Relaxed structures: SiMoN2H4

Sheets with different numbers of (010) layers were taken from layered SiMoN2H4, stacked as in the bulk. Indices refer to the conventional cell of the ordered crystal (Amm2). Each sheet stands free in vacuum, and its atoms and in-plane lattice relaxed.

A sheet of SiMoN2H4 (Amm2), 1 layer, relaxed in rev-vdW-DF2 (Quantum ESPRESSO):
8
Lattice="6.0535 0 0 0 3.1685 0 0 0 16.1883" pbc="T T F"
H 2.892 1.563 6.492
H 5.919 1.573 6.791
N 1.455 0.096 8.094
N 4.329 0.096 8.094
Si 5.919 0.86 8.094
Mo 2.892 2.179 8.094
H 5.919 1.573 9.398
H 2.892 1.563 9.697

A sheet of SiMoN2H4 (Amm2), 2 layers, relaxed in rev-vdW-DF2 (Quantum ESPRESSO):
16
Lattice="6.0479 0 0 0 3.172 0 0 0 20.7202" pbc="T T F"
H 2.889 1.573 6.447
H 5.913 1.582 6.774
N 1.453 0.098 8.07
N 4.326 0.098 8.07
Si 5.913 0.864 8.075
Mo 2.889 2.181 8.052
H 5.913 1.576 9.383
H 2.889 1.545 9.644
H 2.889 3.13 11.076
H 5.913 3.162 11.337
N 1.453 1.684 12.65
N 4.326 1.684 12.65
Si 5.913 2.45 12.645
Mo 2.889 0.595 12.668
H 5.913 3.168 13.946
H 2.889 3.159 14.274
